Relaxed structures: Si3N4

In Si3N4, every Si atom was replaced by Ge, Zr or Hf. Each began in the structure of Si3N4, and the atoms and the lattice relaxed within its symmetry.

Zr3N4 (Fd-3m), relaxed in PBE (Quantum ESPRESSO):
{"group": "Fd-3m", "origin": 2, "cell": {"a": 9.16}, "sites": [["N", "32e", 0.0078, 0.0078, 0.2422], ["Zr", "8b", 0.125, 0.125, 0.625], ["Zr", "16c", 0, 0, 0]]}

Hf3N4 (Fd-3m), relaxed in PBE (Quantum ESPRESSO):
{"group": "Fd-3m", "origin": 2, "cell": {"a": 9.102}, "sites": [["Hf", "8b", 0.125, 0.125, 0.625], ["Hf", "16c", 0, 0, 0], ["N", "32e", 0.0078, 0.0078, 0.2422]]}

Ge3N4 (Fd-3m), held on the lattice of Si3N4, relaxed in PBE (Quantum ESPRESSO):
{"group": "Fd-3m", "origin": 2, "cell": {"a": 7.79}, "sites": [["Ge", "8b", 0.125, 0.125, 0.625], ["Ge", "16c", 0, 0, 0], ["N", "32e", 0.0069, 0.0069, 0.2431]]}
